Relaxed structures: In6N2P3As

One point defect at a time was put into In6N2P3As: P vacancy (site 1 of 2); In vacancy (site 2 of 4). The perfect cell has 36 atoms. Its lattice was held, and the atoms relaxed.

In6N2P3As (Cm), relaxed in r2SCAN+D3(BJ)-ATM:
{"group": "Cm", "cell": {"a": 6.845, "b": 11.909, "c": 6.865, "beta": 108.97}, "sites": [["As", "2a", 0.4579, 0.5, 0.8829], ["In", "2a", 0.3335, 0.5, 0.4881], ["In", "2a", 0.368, 0, 0.9802], ["In", "4b", 0.3028, 0.3083, 0.9791], ["In", "4b", 0.3471, 0.1656, 0.5382], ["N", "4b", 0.4579, 0.165, 0.876], ["P", "2a", 0.4531, 0, 0.3707], ["P", "4b", 0.4609, 0.3262, 0.3707]]}

A neutral P vacancy (site 1 of 2) in In6N2P3As (Cm), 36-atom cell, relaxed in r2SCAN:
35
Lattice="1.1685 -5.9747 6.5178 1.1685 5.9747 6.5178 -9.1351 0 6.4801" pbc="T T T"
In -2.239 -0.026 3.209
As -2.293 -0.025 5.783
In 0.318 -0.051 6.348
In -3.59 2.285 6.339
In -0.143 -3.713 6.364
In -3.584 -2.319 6.379
In -6.578 -0.017 6.396
In -0.148 3.684 6.35
P 0.009 -3.898 8.923
P -6.871 -0.083 8.942
P 0.172 0.029 8.93
P -3.364 2.091 8.91
P 0.153 3.875 8.92
P -3.457 -2.113 8.97
In -4.518 0.034 9.698
In -7.795 -2.252 9.947
In -8.017 1.988 9.939
In -1.091 -1.94 10.016
In -1.08 1.964 9.984
In -4.539 4.011 9.987
In -4.789 -3.987 10.053
N -7.953 -2.037 12.148
N -8.018 1.951 12.15
N -4.573 -4.012 12.247
N -1.119 -1.965 12.218
N -1.11 1.964 12.197
N -4.555 3.986 12.218
As -4.563 0.002 12.302
In -5.896 2.287 12.699
In -5.853 -2.3 12.93
In -1.953 0.011 12.913
P -5.682 -1.954 15.478
P -2.295 0.067 15.478
In -6.552 0.386 16.153
As -6.813 0.001 18.719

A neutral P vacancy (site 1 of 2) in In6N2P3As (Cm), 36-atom cell, relaxed in PBEsol:
35
Lattice="1.1653 -5.9503 6.491 1.1653 5.9503 6.491 -9.0938 0 6.4505" pbc="T T T"
In -2.23 -0.024 3.204
As -2.286 -0.027 5.775
In -0.141 -3.703 6.332
In 0.321 -0.054 6.324
In -3.58 2.279 6.307
In -0.149 3.665 6.321
In -3.572 -2.318 6.351
In -6.55 -0.022 6.367
P 0.014 -3.884 8.882
P -3.435 -2.107 8.931
P -6.845 -0.076 8.901
P 0.195 0.029 8.895
P -3.345 2.086 8.866
P 0.155 3.865 8.877
In -4.497 0.037 9.651
In -7.76 -2.241 9.897
In -7.977 1.991 9.903
In -1.069 1.953 9.938
In -4.771 -3.973 10.007
In -1.076 -1.928 9.972
In -4.525 3.988 9.952
N -7.917 -2.031 12.092
N -7.98 1.938 12.104
N -1.102 1.952 12.144
N -4.555 -4.001 12.195
N -1.112 -1.959 12.167
N -4.537 3.962 12.177
As -4.539 -0.009 12.251
In -5.868 2.266 12.674
In -5.829 -2.298 12.877
In -1.938 0.008 12.861
P -5.662 -1.927 15.412
P -2.284 0.062 15.414
In -6.486 0.436 16.059
As -6.779 -0.003 18.619

A neutral P vacancy (site 1 of 2) in In6N2P3As (Cm), 36-atom cell, relaxed in r2SCAN+D3(BJ)-ATM:
35
Lattice="1.1658 -5.9545 6.4974 1.1658 5.9545 6.4974 -9.1009 0 6.4575" pbc="T T T"
In -2.231 -0.025 3.199
As -2.287 -0.028 5.767
In -0.14 -3.704 6.341
In 0.317 -0.054 6.325
In -3.577 2.277 6.316
In -0.147 3.672 6.328
In -3.572 -2.315 6.359
In -6.555 -0.019 6.375
P 0.016 -3.885 8.892
P -3.441 -2.107 8.94
P -6.846 -0.08 8.911
P 0.18 0.028 8.899
P -3.349 2.088 8.878
P 0.157 3.865 8.887
In -4.498 0.038 9.665
In -7.76 -2.249 9.903
In -7.982 1.986 9.913
In -1.072 1.957 9.95
In -4.773 -3.974 10.018
In -1.082 -1.932 9.981
In -4.526 3.993 9.965
N -7.921 -2.033 12.101
N -7.988 1.942 12.115
N -4.555 -4.001 12.207
N -1.112 -1.96 12.178
N -1.103 1.955 12.157
N -4.54 3.967 12.189
As -4.546 0.002 12.262
In -5.878 2.276 12.71
In -5.828 -2.293 12.888
In -1.946 0.008 12.873
P -5.661 -1.94 15.426
P -2.287 0.063 15.43
In -6.51 0.411 16.077
As -6.784 0.001 18.64

A neutral In vacancy (site 2 of 4) in In6N2P3As (Cm), 36-atom cell, spin-polarized, relaxed in r2SCAN:
35
Lattice="1.1685 -5.9747 6.5178 1.1685 5.9747 6.5178 -9.1351 0 6.4801" pbc="T T T"
In -2.323 0.003 3.226
As -2.319 0.003 5.801
In -0.119 -3.65 6.446
In -6.488 0.003 6.443
In 0.278 0.003 6.448
In -0.119 3.656 6.446
In -3.629 -2.25 6.455
In -3.629 2.256 6.455
P 0.013 -3.894 9.009
P 0.016 0.003 9.032
P 0.013 3.9 9.009
P -3.502 -1.875 9.075
P -6.631 0.003 9.08
P -3.502 1.88 9.075
In -7.969 -1.984 10.036
In -7.969 1.99 10.036
In -4.604 -3.93 10.076
In -1.149 -1.953 10.101
As -4.536 0.003 10.128
In -1.149 1.959 10.101
In -4.604 3.936 10.076
N -8.03 -1.951 12.23
N -8.03 1.957 12.23
N -4.551 -3.986 12.262
N -1.146 -1.979 12.317
N -1.146 1.985 12.317
N -4.551 3.992 12.262
In -5.814 -2.141 12.799
In -5.814 2.147 12.799
In -1.707 0.003 13.023
P -5.666 -2.053 15.423
P -5.666 2.059 15.423
P -2.367 0.003 15.464
In -6.767 0.003 16.313
As -6.794 0.003 18.907

A neutral In vacancy (site 2 of 4) in In6N2P3As (Cm), 36-atom cell, spin-polarized, relaxed in PBEsol:
35
Lattice="1.1653 -5.9503 6.491 1.1653 5.9503 6.491 -9.0938 0 6.4505" pbc="T T T"
In -2.311 0.003 3.201
As -2.303 0.003 5.776
In -0.12 -3.632 6.413
In -3.61 -2.241 6.437
In -6.451 0.003 6.417
In 0.287 0.003 6.415
In -3.61 2.247 6.437
In -0.12 3.638 6.413
P 0.014 -3.872 8.965
P -3.491 -1.85 9.048
P -6.605 0.003 9.042
P 0.02 0.003 8.989
P -3.491 1.856 9.048
P 0.014 3.878 8.965
In -4.573 -3.907 10.029
In -7.932 -1.978 9.977
In -7.932 1.984 9.977
In -4.573 3.913 10.029
In -1.147 -1.942 10.062
As -4.539 0.003 10.147
In -1.147 1.948 10.062
N -4.53 -3.961 12.212
N -7.98 -1.944 12.167
N -7.98 1.95 12.167
N -4.53 3.967 12.212
N -1.136 -1.975 12.271
N -1.136 1.981 12.271
In -5.791 -2.143 12.736
In -5.791 2.149 12.736
In -1.695 0.003 12.973
P -5.629 -2.039 15.34
P -5.629 2.045 15.34
P -2.36 0.003 15.403
In -6.73 0.003 16.244
As -6.757 0.003 18.836

A neutral In vacancy (site 2 of 4) in In6N2P3As (Cm), 36-atom cell, spin-polarized, relaxed in r2SCAN+D3(BJ)-ATM:
35
Lattice="1.1658 -5.9545 6.4974 1.1658 5.9545 6.4974 -9.1009 0 6.4575" pbc="T T T"
In -2.318 0.003 3.214
As -2.311 0.003 5.785
In -0.117 -3.637 6.424
In -3.616 -2.244 6.437
In -6.462 0.003 6.427
In 0.279 0.003 6.427
In -3.616 2.25 6.437
In -0.117 3.643 6.424
P 0.014 -3.881 8.978
P -3.488 -1.866 9.048
P 0.019 0.003 9.002
P -3.488 1.872 9.048
P 0.014 3.887 8.978
P -6.601 0.003 9.054
In -4.586 -3.916 10.044
In -7.938 -1.977 9.999
In -7.938 1.983 9.999
In -4.586 3.921 10.044
In -1.143 -1.947 10.069
As -4.516 0.003 10.113
In -1.143 1.953 10.069
N -4.534 -3.97 12.225
N -7.996 -1.944 12.187
N -7.996 1.95 12.187
N -4.534 3.976 12.225
N -1.14 -1.973 12.279
N -1.14 1.979 12.279
In -5.784 -2.119 12.75
In -5.784 2.125 12.75
In -1.708 0.003 12.979
P -5.641 -2.047 15.365
P -2.362 0.003 15.412
P -5.641 2.053 15.365
In -6.735 0.003 16.26
As -6.764 0.003 18.849
